Relaxed structures: Hf2WTiO8

In Hf2WTiO8, every Hf atom was replaced by V, Zr or Nb. Each began in the structure of Hf2WTiO8, and the atoms and the lattice relaxed within its symmetry.

V2WTiO8 (Pm), held on the lattice of Hf2WTiO8, spin-polarized, relaxed in PBEsol (VASP):
{"group": "Pm", "cell": {"a": 4.771, "b": 3.072, "c": 9.516, "beta": 90.51}, "sites": [["O", "1a", 0.1606, 0, 0.5907], ["O", "1a", 0.2205, 0, 0.0983], ["O", "1a", 0.7775, 0, 0.396], ["O", "1a", 0.8183, 0, 0.9], ["O", "1b", 0.305, 0.5, 0.3386], ["O", "1b", 0.3174, 0.5, 0.8518], ["O", "1b", 0.6883, 0.5, 0.6554], ["O", "1b", 0.705, 0.5, 0.1498], ["Ti", "1b", 0.9704, 0.5, 0.5217], ["V", "1a", 0.5183, 0, 0.7686], ["V", "1b", 0.0183, 0.5, 0.9845], ["W", "1a", 0.5005, 0, 0.2445]]}
